Computed properties of Ta4V3CrFe4 (P2/m)

Ta4V3CrFe4 was built from TaVFe (Imma) by replacing 25% of the V by Ti in an ordered pattern, then replacing Ti by Cr.

The DFT code relaxed the cell in r2SCAN, with the DFT code's soft PAW datasets, plane waves to 500 eV, Gaussian smearing of 0.1 eV. A copy was also relaxed with the hybrid HSE06, PBEsol and the machine-learned potential PET-OMat-S.

Computing times, on virtual CPUs of a shared AMD EPYC server
Method | k-points | One run
r2SCAN | 6×6×5 | 1.7 min on 1 CPU
PBEsol | 6×6×5 | 71 s on 1 CPU
r2SCAN (second run) | 6×6×5 | 2.5 min on 2 CPUs
HSE06 | 6×6×5 | 85 s on 6 CPUs
PET-OMat-S | n/a | under 1 s on 1 CPU
One run is the wall time to compute the 12-atom cell from scratch, at fixed geometry with those k-points, plus any analysis of its bands, orbitals and charges, which differs between methods.

The properties listed below are for a state with no moment on Cr or Fe. HSE06 tends to make a metal's bands too wide and its moments too large, so a GGA is often nearer to measurement. The density of states is a broadened average over interpolated bands, and can be 20% or more from the value at the Fermi level itself.

data_Ta4V3CrFe4
_symmetry_space_group_name_H-M 'P2/m'
_symmetry_Int_Tables_number 10
_cell_length_a 4.773
_cell_length_b 5.017
_cell_length_c 6.748
_cell_angle_alpha 90
_cell_angle_beta 90.57
_cell_angle_gamma 90
loop_
_atom_site_label
_atom_site_fract_x
_atom_site_fract_y
_atom_site_fract_z
Cr1 0.5 0 0
V1 0 0.5 0.5
V2 0.5 0.5 0.5
V3 0 0 0
Fe1 0.2509 0.2489 0.2492
Ta1 0.7492 0.5 0.1236
Ta2 0.2518 0 0.6272

At 0 K, PBEsol finds no imaginary vibration at the zone centre.

Property | r2SCAN | HSE06 | PBEsol | PET-OMat-S
Formation energy (eV/atom) | −0.018 | 0.328 | −0.235 | −0.209
Volume per atom (Å³) | 13.47 | 13.35 | 13.26 | 13.76
Bulk modulus (GPa) | 251 | n/a | 254 | 197
Density of states within 0.4 eV of E_F (states/eV per atom) | 1.10 | 0.59 | 1.23 | n/a
Shear modulus (GPa) | 91 | n/a | 92 | 79
Debye temperature from elasticity (K) | 390 | n/a | 390 | 362
Highest phonon at Γ (cm⁻¹) | n/a | n/a | 380 | 369

It has no band gap in r2SCAN, and the states at the Fermi level are mainly Fe d and Ta d. It has none in HSE06 either.